Relaxed structures: ZrO2

In ZrO2, one Zr atom in 8 was replaced by Ga, Rh or Gd. All runs used one cell of 24 atoms, in which the atoms and the lattice relaxed.

Ga substituting for Zr in ZrO2 (P21/c), 1 in 8, spin-polarized, relaxed in PBEsol (our DFT code):
24
Lattice="4.29 -0.0512 5.2443 -5.1685 5.1867 -0.0273 -5.0896 -5.1094 0.0108" pbc="T T T"
O -4.859 -1.17 0.108
O -4.932 4.081 0.167
O -3.093 -3.549 0.811
O -3.039 1.711 0.764
Zr -6.386 -2.331 1.102
Zr -6.469 2.834 1.093
Zr -4.221 0.254 1.502
Ga 0.998 0.081 1.653
O -7.654 -0.878 1.854
O -2.552 -0.928 1.85
O -0.594 1.247 2.401
O -5.781 1.313 2.445
O -0.176 -1.377 2.746
O -5.314 -1.302 2.748
O 1.646 0.836 3.435
O -3.409 0.934 3.375
Zr -6.871 -0.168 3.745
Zr -1.686 -0.199 3.688
Zr 0.488 2.364 4.101
Zr 0.482 -2.844 4.152
O -2.931 -1.621 4.466
O -2.973 3.456 4.486
O -1.201 -3.741 4.964
O -1.089 1.309 5.075

Ga substituting for Zr in ZrO2 (P21/c), 1 in 8, spin-polarized, relaxed in r2SCAN (VASP):
24
Lattice="4.3493 -0.076 5.3348 -5.2058 5.1845 -0.0802 -5.1209 -5.1019 0.0031" pbc="T T T"
O -4.905 -1.17 0.109
O -4.962 4.092 0.151
O -3.032 1.615 0.686
O -3.06 -3.643 0.771
Zr -6.439 2.878 1.044
Zr -6.452 -2.362 1.094
Zr -4.216 0.22 1.5
Ga 0.996 0.003 1.732
O -2.602 -1.038 1.945
O -7.725 -0.946 1.895
O -0.582 1.212 2.388
O -5.763 1.33 2.388
O -5.356 -1.311 2.782
O -0.163 -1.346 2.804
O 1.73 0.907 3.359
O -3.413 0.961 3.407
Zr -6.913 -0.165 3.74
Zr -1.728 -0.205 3.757
Zr 0.542 2.352 4.127
Zr 0.49 -2.801 4.171
O -2.958 -1.593 4.581
O -3 3.506 4.585
O -1.144 -3.729 4.985
O -1.072 1.312 5.091

Rh substituting for Zr in ZrO2 (P21/c), 1 in 8, spin-polarized, relaxed in PBEsol (our DFT code):
24
Lattice="4.3079 -0.0527 5.2967 -5.1853 5.1951 -0.0327 -5.0593 -5.0708 -0.0301" pbc="T T T"
O -4.848 -1.151 0.075
O -4.936 4.065 0.123
O -3.029 1.678 0.701
O -3.083 -3.557 0.806
Zr -6.369 -2.322 1.03
Zr -6.458 2.876 1.082
Zr -4.192 0.265 1.489
Rh 1.026 0.088 1.774
O -7.652 -0.877 1.85
O -2.532 -0.935 1.892
O -0.592 1.247 2.412
O -5.748 1.359 2.422
O -5.326 -1.268 2.722
O -0.102 -1.328 2.75
O 1.699 0.907 3.424
O -3.39 0.974 3.362
Zr -1.699 -0.172 3.716
Zr -6.831 -0.124 3.744
Zr 0.478 2.403 4.147
Zr 0.527 -2.843 4.174
O -2.933 -1.549 4.52
O -2.984 3.494 4.553
O -1.177 -3.701 4.942
O -1.088 1.328 5.098

Rh substituting for Zr in ZrO2 (P21/c), 1 in 8, spin-polarized, relaxed in r2SCAN (VASP):
24
Lattice="4.3438 -0.0486 5.3489 -5.21 5.2064 -0.0438 -5.0888 -5.0873 -0.0446" pbc="T T T"
O -4.885 -1.159 0.077
O -4.969 4.066 0.114
O -3.032 1.657 0.68
O -3.086 -3.585 0.782
Zr -6.41 -2.342 1.023
Zr -6.488 2.876 1.08
Zr -4.202 0.251 1.49
Rh 1.041 0.092 1.782
O -2.55 -0.96 1.925
O -7.702 -0.901 1.872
O -0.588 1.247 2.421
O -5.762 1.354 2.416
O -5.356 -1.276 2.739
O -0.109 -1.328 2.782
O 1.731 0.935 3.427
O -3.389 0.996 3.361
Zr -1.707 -0.165 3.746
Zr -6.863 -0.121 3.758
Zr 0.548 -2.838 4.203
Zr 0.502 2.419 4.18
O -2.948 -1.535 4.571
O -3 3.527 4.606
O -1.162 -3.704 4.968
O -1.074 1.34 5.121

Gd substituting for Zr in ZrO2 (P21/c), 1 in 8, spin-polarized, relaxed in PBEsol (our DFT code):
24
Lattice="4.3289 0.0081 5.2344 -5.2074 5.2198 0.0255 -5.2303 -5.2421 0.0279" pbc="T T T"
O -5.047 3.862 0.048
O -4.992 -1.282 0.132
O -3.079 -3.42 0.788
O -3.088 1.734 0.845
Zr -6.521 -2.436 1.133
Zr -6.581 2.811 1.11
Zr -4.324 0.205 1.542
Gd 0.908 0.164 1.531
O -2.569 -0.867 1.819
O -7.661 -0.959 1.903
O -5.893 1.301 2.521
O -0.744 1.388 2.594
O -5.328 -1.353 2.755
O -0.309 -1.407 2.766
O -3.544 0.893 3.456
O 1.741 0.929 3.518
Zr -1.809 -0.226 3.747
Zr -6.966 -0.246 3.757
Zr 0.434 -2.835 4.147
Zr 0.457 2.388 4.161
O -3.065 3.555 4.433
O -3.053 -1.689 4.493
O -1.155 -3.924 5.091
O -1.119 1.244 5.167
